Relaxed structures: IrCoCu2Al6

One point defect at a time was put into IrCoCu2Al6: Co-on-Al antisite (next to 6 Al, 3 Co and 3 Cu); Co vacancy; Cu-on-Co antisite. The perfect cell has 40 atoms. Its lattice was held, and the atoms relaxed.

A neutral Co-on-Al antisite (next to 6 Al, 3 Co and 3 Cu) in IrCoCu2Al6 (P3m1), 40-atom cell, spin-polarized, relaxed in r2SCAN:
{"group": "P3m1", "cell": {"a": 8.191, "c": 10.039}, "sites": [["Al", "1a", 0, 0, 0.9784], ["Al", "1b", "1/3", "2/3", 0.1811], ["Al", "1b", "1/3", "2/3", 0.6735], ["Al", "1c", "2/3", "1/3", 0.3305], ["Al", "1c", "2/3", "1/3", 0.8071], ["Al", "3d", 0.0011, 0.5006, 0.5283], ["Al", "3d", 0.1635, 0.3271, 0.331], ["Al", "3d", 0.1675, 0.335, 0.811], ["Al", "3d", 0.3282, 0.1641, 0.673], ["Al", "3d", 0.3349, 0.1674, 0.179], ["Al", "3d", 0.5002, 0.0005, 0.9775], ["Co", "1a", 0, 0, 0.5198], ["Co", "1c", "2/3", "1/3", 0.5662], ["Co", "3d", 0.1627, 0.3253, 0.5666], ["Cu", "1b", "1/3", "2/3", 0.4266], ["Cu", "1c", "2/3", "1/3", 0.0801], ["Cu", "3d", 0.1664, 0.3328, 0.0824], ["Cu", "3d", 0.3354, 0.1677, 0.4262], ["Ir", "1b", "1/3", "2/3", 0.9294], ["Ir", "3d", 0.3328, 0.1664, 0.9273]]}

A neutral Co-on-Al antisite (next to 6 Al, 3 Co and 3 Cu) in IrCoCu2Al6 (P3m1), 40-atom cell, spin-polarized, relaxed in PBEsol:
{"group": "P3m1", "cell": {"a": 8.178, "c": 10.028}, "sites": [["Al", "1a", 0, 0, 0.9799], ["Al", "1b", "1/3", "2/3", 0.182], ["Al", "1b", "1/3", "2/3", 0.6731], ["Al", "1c", "2/3", "1/3", 0.3299], ["Al", "1c", "2/3", "1/3", 0.8055], ["Al", "3d", 0.0013, 0.5006, 0.5288], ["Al", "3d", 0.1622, 0.3244, 0.3309], ["Al", "3d", 0.1678, 0.3355, 0.8109], ["Al", "3d", 0.3258, 0.1629, 0.6724], ["Al", "3d", 0.3355, 0.1677, 0.179], ["Al", "3d", 0.5003, 0.0007, 0.9788], ["Co", "1a", 0, 0, 0.5219], ["Co", "1c", "2/3", "1/3", 0.5655], ["Co", "3d", 0.1618, 0.3237, 0.5663], ["Cu", "1b", "1/3", "2/3", 0.4274], ["Cu", "1c", "2/3", "1/3", 0.0788], ["Cu", "3d", 0.1664, 0.3327, 0.0817], ["Cu", "3d", 0.3354, 0.1677, 0.4267], ["Ir", "1b", "1/3", "2/3", 0.9297], ["Ir", "3d", 0.3327, 0.1663, 0.9267]]}

A neutral Co vacancy in IrCoCu2Al6 (P3m1), 40-atom cell, relaxed in r2SCAN:
{"group": "P3m1", "cell": {"a": 8.191, "c": 10.039}, "sites": [["Al", "1a", 0, 0, 0.1797], ["Al", "1a", 0, 0, 0.6711], ["Al", "1b", "1/3", "2/3", 0.3405], ["Al", "1b", "1/3", "2/3", 0.8152], ["Al", "1c", "2/3", "1/3", 0.5114], ["Al", "1c", "2/3", "1/3", 0.9721], ["Al", "3d", 0.0037, 0.5019, 0.18], ["Al", "3d", 0.1669, 0.3338, 0.9815], ["Al", "3d", 0.1683, 0.3366, 0.5202], ["Al", "3d", 0.3266, 0.1633, 0.813], ["Al", "3d", 0.334, 0.167, 0.3294], ["Al", "3d", 0.5131, 0.0262, 0.6754], ["Co", "3d", 0.334, 0.167, 0.5668], ["Cu", "1a", 0, 0, 0.4255], ["Cu", "1b", "1/3", "2/3", 0.0841], ["Cu", "3d", 0.3343, 0.1672, 0.082], ["Cu", "3d", 0.5, 0.0001, 0.4271], ["Ir", "1a", 0, 0, 0.9281], ["Ir", "3d", 0.0009, 0.5004, 0.9267]]}

A neutral Co vacancy in IrCoCu2Al6 (P3m1), 40-atom cell, relaxed in PBEsol:
{"group": "P3m1", "cell": {"a": 8.178, "c": 10.028}, "sites": [["Al", "1a", 0, 0, 0.1802], ["Al", "1a", 0, 0, 0.6711], ["Al", "1b", "1/3", "2/3", 0.3404], ["Al", "1b", "1/3", "2/3", 0.8121], ["Al", "1c", "2/3", "1/3", 0.5101], ["Al", "1c", "2/3", "1/3", 0.9735], ["Al", "3d", 0.0036, 0.5018, 0.1802], ["Al", "3d", 0.1669, 0.3339, 0.9831], ["Al", "3d", 0.1692, 0.3384, 0.5211], ["Al", "3d", 0.3264, 0.1632, 0.8127], ["Al", "3d", 0.3333, 0.1667, 0.329], ["Al", "3d", 0.5132, 0.0263, 0.6753], ["Co", "3d", 0.3339, 0.167, 0.5666], ["Cu", "1a", 0, 0, 0.4263], ["Cu", "1b", "1/3", "2/3", 0.0831], ["Cu", "3d", 0.3344, 0.1672, 0.0811], ["Cu", "3d", 0.5003, 0.0005, 0.4271], ["Ir", "1a", 0, 0, 0.9282], ["Ir", "3d", 0.0011, 0.5005, 0.9267]]}

A neutral Cu-on-Co antisite in IrCoCu2Al6 (P3m1), 40-atom cell, relaxed in r2SCAN:
{"group": "P3m1", "cell": {"a": 8.191, "c": 10.039}, "sites": [["Al", "1a", 0, 0, 0.1794], ["Al", "1a", 0, 0, 0.6734], ["Al", "1b", "1/3", "2/3", 0.3256], ["Al", "1b", "1/3", "2/3", 0.8167], ["Al", "1c", "2/3", "1/3", 0.5188], ["Al", "1c", "2/3", "1/3", 0.9739], ["Al", "3d", 0.0001, 0.5, 0.1796], ["Al", "3d", 0.1624, 0.3249, 0.5232], ["Al", "3d", 0.1667, 0.3334, 0.9803], ["Al", "3d", 0.3292, 0.1646, 0.8118], ["Al", "3d", 0.3337, 0.1668, 0.33], ["Al", "3d", 0.508, 0.016, 0.6751], ["Co", "3d", 0.3343, 0.1672, 0.5666], ["Cu", "1a", 0, 0, 0.4241], ["Cu", "1b", "1/3", "2/3", 0.0811], ["Cu", "1b", "1/3", "2/3", 0.5679], ["Cu", "3d", 0.0023, 0.5012, 0.4274], ["Cu", "3d", 0.3344, 0.1672, 0.0822], ["Ir", "1a", 0, 0, 0.9286], ["Ir", "3d", 0.0005, 0.5002, 0.9274]]}

A neutral Cu-on-Co antisite in IrCoCu2Al6 (P3m1), 40-atom cell, relaxed in PBEsol:
{"group": "P3m1", "cell": {"a": 8.178, "c": 10.028}, "sites": [["Al", "1a", 0, 0, 0.1798], ["Al", "1a", 0, 0, 0.6734], ["Al", "1b", "1/3", "2/3", 0.325], ["Al", "1b", "1/3", "2/3", 0.8158], ["Al", "1c", "2/3", "1/3", 0.5173], ["Al", "1c", "2/3", "1/3", 0.9752], ["Al", "3d", 0.1626, 0.3252, 0.5228], ["Al", "3d", 0.1667, 0.3333, 0.9821], ["Al", "3d", 0.329, 0.1645, 0.8117], ["Al", "3d", 0.3336, 0.1668, 0.3295], ["Al", "3d", 0.5001, 0.0003, 0.18], ["Al", "3d", 0.5081, 0.0162, 0.6751], ["Co", "3d", 0.3345, 0.1672, 0.5665], ["Cu", "1a", 0, 0, 0.4245], ["Cu", "1b", "1/3", "2/3", 0.0802], ["Cu", "1b", "1/3", "2/3", 0.5673], ["Cu", "3d", 0.0025, 0.5012, 0.4278], ["Cu", "3d", 0.3344, 0.1672, 0.0813], ["Ir", "1a", 0, 0, 0.9286], ["Ir", "3d", 0.0006, 0.5003, 0.9275]]}
